Relaxed structures: CaCl2

Superlattices of CaCl2 and CaBr2 were built with (001) interfaces. Each has n planes of Cl and then n of Br, and n was varied. Each stands free: its atoms and lattice relaxed, so the two kinds of layer share one in-plane lattice. The two pure crystals are given unstrained, in the same structure.

CaBrCl (P2/m), 1 + 1 superlattice, relaxed in r2SCAN (VASP):
{"group": "P2/m", "cell": {"a": 6.578, "b": 4.257, "c": 6.654, "beta": 94.36}, "sites": [["Br", "2n", 0.2098, 0.5, 0.8087], ["Ca", "1a", 0, 0, 0], ["Ca", "1h", 0.5, 0.5, 0.5], ["Cl", "2m", 0.2966, 0, 0.3134]]}

CaBrCl (P2/m), 1 + 1 superlattice, relaxed in PBEsol (VASP):
{"group": "P2/m", "cell": {"a": 6.529, "b": 4.223, "c": 6.579, "beta": 94.41}, "sites": [["Br", "2n", 0.2069, 0.5, 0.8067], ["Ca", "1a", 0, 0, 0], ["Ca", "1h", 0.5, 0.5, 0.5], ["Cl", "2m", 0.2994, 0, 0.3116]]}

CaBrCl (P2/m), 1 + 1 superlattice, relaxed in LDA (CP2K):
{"group": "P2/m", "cell": {"a": 6.244, "b": 4.177, "c": 6.517, "beta": 94.21}, "sites": [["Br", "2n", 0.2444, 0.5, 0.8434], ["Ca", "1a", 0, 0, 0], ["Ca", "1h", 0.5, 0.5, 0.5], ["Cl", "2m", 0.2626, 0, 0.3471]]}

CaBrCl (P21212), 2 + 2 superlattice, relaxed in r2SCAN (VASP):
{"group": "P2_12_12", "cell": {"a": 6.426, "b": 6.712, "c": 8.519}, "sites": [["Br", "4c", 0.236, 0.8412, 0.8733], ["Ca", "2a", 0, 0, 0.1368], ["Ca", "2a", 0, 0, 0.615], ["Cl", "4c", 0.2272, 0.8302, 0.3781]]}

CaBrCl (P21212), 2 + 2 superlattice, relaxed in PBEsol (VASP):
{"group": "P2_12_12", "cell": {"a": 6.357, "b": 6.633, "c": 8.451}, "sites": [["Br", "4c", 0.2384, 0.845, 0.8739], ["Ca", "2a", 0, 0, 0.1373], ["Ca", "2a", 0, 0, 0.6152], ["Cl", "4c", 0.2276, 0.8312, 0.3781]]}

CaBrCl (P21212), 2 + 2 superlattice, relaxed in LDA (CP2K):
{"group": "P2_12_12", "cell": {"a": 6.19, "b": 6.53, "c": 8.358}, "sites": [["Br", "4c", 0.2495, 0.3564, 0.1263], ["Ca", "2a", 0, 0, 0.1367], ["Ca", "2a", 0, 0, 0.615], ["Cl", "4c", 0.2428, 0.8446, 0.3776]]}
